Relaxed structures: Ta2W4Mo

In Ta2W4Mo, every Mo atom was replaced by Ti or Nb. Each began in the structure of Ta2W4Mo, and the atoms and the lattice relaxed within its symmetry.

Ta2W4Mo (R-3m), relaxed in optPBE-vdW (VASP):
{"group": "R-3m", "cell": {"a": 4.542, "c": 19.63}, "sites": [["Mo", "3a", 0, 0, 0], ["Ta", "6c", 0, 0, 0.2863], ["W", "6c", 0, 0, 0.1414], ["W", "6c", 0, 0, 0.4311]]}

Ta2W4Mo (R-3m), relaxed in HSE12s (our DFT code):
{"group": "R-3m", "cell": {"a": 4.489, "c": 19.534}, "sites": [["Mo", "3a", 0, 0, 0], ["Ta", "6c", 0, 0, 0.2867], ["W", "6c", 0, 0, 0.1408], ["W", "6c", 0, 0, 0.4319]]}

Ta2W4Ti (R-3m), relaxed in HSE06 (our DFT code):
{"group": "R-3m", "cell": {"a": 4.563, "c": 19.105}, "sites": [["Ta", "6c", 0, 0, 0.2858], ["Ti", "3a", 0, 0, 0], ["W", "6c", 0, 0, 0.1427], ["W", "6c", 0, 0, 0.4296]]}

Ta2W4Nb (R-3m), relaxed in optPBE-vdW (VASP):
{"group": "R-3m", "cell": {"a": 4.575, "c": 19.665}, "sites": [["Nb", "3a", 0, 0, 0], ["Ta", "6c", 0, 0, 0.2851], ["W", "6c", 0, 0, 0.1424], ["W", "6c", 0, 0, 0.4313]]}

Ta2W4Nb (R-3m), relaxed in HSE06 (our DFT code):
{"group": "R-3m", "cell": {"a": 4.536, "c": 19.507}, "sites": [["Nb", "3a", 0, 0, 0], ["Ta", "6c", 0, 0, 0.2853], ["W", "6c", 0, 0, 0.1421], ["W", "6c", 0, 0, 0.4317]]}

Ta2W4Nb (R-3m), relaxed in HSE12s (our DFT code):
{"group": "R-3m", "cell": {"a": 4.536, "c": 19.472}, "sites": [["Nb", "3a", 0, 0, 0], ["Ta", "6c", 0, 0, 0.2853], ["W", "6c", 0, 0, 0.1421], ["W", "6c", 0, 0, 0.4318]]}
